Relaxed structures: Sr2TiMnO6

In Sr2TiMnO6, every Sr atom was replaced by Ca, Ba or Pb. Each began in the structure of Sr2TiMnO6, and the atoms and the lattice relaxed within its symmetry.

Ba2TiMnO6 (P4/mmm), spin-polarized, not the ground state, relaxed in PBEsol (VASP):
{"group": "P4/mmm", "cell": {"a": 3.952, "c": 7.835}, "sites": [["Ba", "2g", 0, 0, 0.2448], ["Mn", "1c", 0.5, 0.5, 0], ["O", "2e", 0, 0.5, 0.5], ["O", "2f", 0, 0.5, 0], ["O", "2h", 0.5, 0.5, 0.2441], ["Ti", "1d", 0.5, 0.5, 0.5]]}

Ba2TiMnO6 (P4/mmm), held on the lattice of Sr2TiMnO6, spin-polarized, relaxed in PBEsol (VASP):
{"group": "P4/mmm", "cell": {"a": 3.852, "c": 7.641}, "sites": [["Ba", "2g", 0, 0, 0.2455], ["Mn", "1c", 0.5, 0.5, 0], ["O", "2e", 0, 0.5, 0.5], ["O", "2f", 0, 0.5, 0], ["O", "2h", 0.5, 0.5, 0.2442], ["Ti", "1d", 0.5, 0.5, 0.5]]}
